Relaxed structures: FeAsO4

In FeAsO4, one Fe atom in 4 was replaced by Mn, Co or Sn. All runs used one cell of 24 atoms, in which the atoms and the lattice relaxed.

Mn substituting for Fe in FeAsO4 (C2), 1 in 4, spin-polarized, relaxed in PBEsol:
{"group": "C2", "cell": {"a": 17.074, "b": 7.112, "c": 7.645, "beta": 116.59}, "sites": [["As", "4c", 0.1252, 0.2711, 0.3652], ["As", "4c", 0.126, 0.729, 0.8797], ["Fe", "2a", 0, 0.0036, 0], ["Fe", "4c", 0.2382, 0.9988, 0.744], ["Mn", "2b", 0, 0.5008, 0.5], ["O", "4c", 0.0337, 0.1441, 0.2283], ["O", "4c", 0.0465, 0.5663, 0.7626], ["O", "4c", 0.0944, 0.8593, 0.0232], ["O", "4c", 0.1065, 0.4238, 0.5139], ["O", "4c", 0.1387, 0.8625, 0.7092], ["O", "4c", 0.1583, 0.3768, 0.2108], ["O", "4c", 0.2085, 0.13, 0.5147], ["O", "4c", 0.2258, 0.6362, 0.0264]]}

Mn substituting for Fe in FeAsO4 (C2), 1 in 4, spin-polarized, relaxed in r2SCAN:
{"group": "C2", "cell": {"a": 17.023, "b": 7.04, "c": 7.621, "beta": 116.55}, "sites": [["As", "4c", 0.1256, 0.7288, 0.8857], ["As", "4c", 0.126, 0.2711, 0.3709], ["Fe", "2a", 0, 0.9952, 0], ["Fe", "4c", 0.238, 0.0023, 0.7318], ["Mn", "2b", 0, 0.4995, 0.5], ["O", "4c", 0.0339, 0.8557, 0.8358], ["O", "4c", 0.0468, 0.4343, 0.328], ["O", "4c", 0.0959, 0.1406, 0.1654], ["O", "4c", 0.1078, 0.5748, 0.7018], ["O", "4c", 0.1371, 0.1369, 0.5647], ["O", "4c", 0.1572, 0.6244, 0.1053], ["O", "4c", 0.2089, 0.8703, 0.9049], ["O", "4c", 0.2259, 0.3634, 0.4279]]}

Co substituting for Fe in FeAsO4 (C2), 1 in 4, spin-polarized, relaxed in PBEsol:
{"group": "C2", "cell": {"a": 16.47, "b": 7.889, "c": 7.366, "beta": 116.55}, "sites": [["As", "4c", 0.123, 0.2511, 0.3791], ["As", "4c", 0.1231, 0.749, 0.8694], ["Co", "2b", 0, 0.5024, 0.5], ["Fe", "2a", 0, 0.9988, 0], ["Fe", "4c", 0.2482, 0.499, 0.2485], ["O", "4c", 0.0271, 0.6378, 0.7222], ["O", "4c", 0.0331, 0.1272, 0.2331], ["O", "4c", 0.0975, 0.367, 0.5423], ["O", "4c", 0.1, 0.8708, 0.0305], ["O", "4c", 0.1476, 0.376, 0.2228], ["O", "4c", 0.1523, 0.8681, 0.7158], ["O", "4c", 0.2117, 0.62, 0.0093], ["O", "4c", 0.2161, 0.1333, 0.5225]]}

Co substituting for Fe in FeAsO4 (C2), 1 in 4, spin-polarized, relaxed in r2SCAN:
{"group": "C2", "cell": {"a": 16.343, "b": 7.88, "c": 7.308, "beta": 116.53}, "sites": [["As", "4c", 0.123, 0.7494, 0.8669], ["As", "4c", 0.1234, 0.2505, 0.3777], ["Co", "2b", 0, 0.4982, 0.5], ["Fe", "2a", 0, 0.0018, 0], ["Fe", "4c", 0.2477, 0.5004, 0.2467], ["O", "4c", 0.0274, 0.3614, 0.3306], ["O", "4c", 0.0328, 0.8729, 0.8295], ["O", "4c", 0.0983, 0.6353, 0.6526], ["O", "4c", 0.1015, 0.13, 0.1705], ["O", "4c", 0.1456, 0.6242, 0.0707], ["O", "4c", 0.1512, 0.1316, 0.5887], ["O", "4c", 0.2124, 0.3785, 0.418], ["O", "4c", 0.2169, 0.8657, 0.9148]]}

Sn substituting for Fe in FeAsO4 (C2), 1 in 4, spin-polarized, relaxed in PBEsol:
{"group": "C2", "cell": {"a": 16.599, "b": 7.868, "c": 7.443, "beta": 116.54}, "sites": [["As", "4c", 0.1266, 0.7529, 0.8834], ["As", "4c", 0.1278, 0.247, 0.3705], ["Fe", "2a", 0, 0.9942, 0], ["Fe", "4c", 0.2469, 0.0035, 0.7476], ["O", "4c", 0.0301, 0.861, 0.8282], ["O", "4c", 0.0327, 0.3716, 0.3151], ["O", "4c", 0.1001, 0.1256, 0.1641], ["O", "4c", 0.1077, 0.6305, 0.6729], ["O", "4c", 0.1471, 0.1375, 0.5817], ["O", "4c", 0.1505, 0.6284, 0.0857], ["O", "4c", 0.2161, 0.8754, 0.9199], ["O", "4c", 0.2182, 0.3698, 0.4143], ["Sn", "2b", 0, 0.4993, 0.5]]}

Sn substituting for Fe in FeAsO4 (C2), 1 in 4, spin-polarized, relaxed in r2SCAN:
{"group": "C2", "cell": {"a": 16.483, "b": 7.882, "c": 7.397, "beta": 116.53}, "sites": [["As", "4c", 0.1262, 0.7521, 0.8835], ["As", "4c", 0.1283, 0.2477, 0.3719], ["Fe", "2a", 0, 0.9957, 0], ["Fe", "4c", 0.2469, 0.0028, 0.748], ["O", "4c", 0.0302, 0.8609, 0.8257], ["O", "4c", 0.0336, 0.3722, 0.3172], ["O", "4c", 0.1015, 0.1291, 0.1655], ["O", "4c", 0.1072, 0.6299, 0.674], ["O", "4c", 0.146, 0.1382, 0.5811], ["O", "4c", 0.1488, 0.628, 0.084], ["O", "4c", 0.2164, 0.8718, 0.9219], ["O", "4c", 0.2187, 0.3699, 0.4189], ["Sn", "2b", 0, 0.4993, 0.5]]}
